Computed properties of Y2ZnIn (Imm2)

This crystal was built from Y2ZnIn (P4/mmm) by relaxing it anew from a structure of space group Imm2.

Method
Structure relaxed by r2SCAN in our DFT code. Also run on that structure: the hybrid HSE06 (our DFT code). Relaxed separately: PBEsol (GPAW) and the machine-learned potential PET-MAD-S 1.6.

Computing times, on virtual CPUs of a shared AMD EPYC server
Method | k-points | One run
r2SCAN (our DFT code) | 10×10×10 | 76 s on 1 CPU
r2SCAN (GPAW) | 10×10×10 | not given
PBEsol (GPAW) | 10×10×10 | not given
HSE06 (our DFT code) | 8×8×8 | 2 min on 4 CPUs
HSE12 (our DFT code) | 8×8×8 | 84 s on 4 CPUs
PET-MAD-S 1.6 | n/a | under 1 s on 1 CPU
One run is the wall time to compute the 4-atom cell from scratch, at fixed geometry with those k-points, plus any analysis of its bands, orbitals and charges, which differs between methods.

The Fermi velocity is from interpolated bands, which at times puts it 10 to 20% too low. HSE06 tends to make a metal's bands too wide and its moments too large, so a GGA is often nearer to measurement. The density of states is a broadened average over interpolated bands, and can be 20% or more from the value at the Fermi level itself.

Structure
The crystal is orthorhombic (Imm2). Its primitive cell in JSON:
{"lattice_angstrom": [[-3.7039, 0.0, 0.0], [0.0, 4.9788, 0.0], [1.8519, -2.4894, -5.3748]], "species": ["Zn", "Y", "Y", "In"], "fractional": [[0.5245, 0.5245, 0.0489], [0.9979, 0.9979, 0.9958], [0.7711, 0.2711, 0.5422], [0.2158, 0.7158, 0.4317]]}

Properties
Property | Method and value
Formation energy (eV/atom) | r2SCAN gives −0.429, PBEsol gives −0.384, PET-MAD-S 1.6 gives −0.440
Volume per atom (Å³) | r2SCAN gives 24.78, PBEsol gives 23.72, PET-MAD-S 1.6 gives 24.82
Density of states at E_F (states/eV per atom) | r2SCAN gives 0.70, HSE06 gives 0.54, PBEsol gives 0.83
Mean Fermi velocity (10⁵ m/s) | r2SCAN gives 3.2, HSE06 gives 3.7, PBEsol gives 2.8

It has no band gap in r2SCAN, and the states at the Fermi level are mainly Y d. It has none in HSE06 or HSE12 either.

Stability
At 0 K, PET-MAD-S 1.6 finds almost no stiffness against one strain. In r2SCAN another structure, of space group P4/mmm, lies 102 meV/atom lower.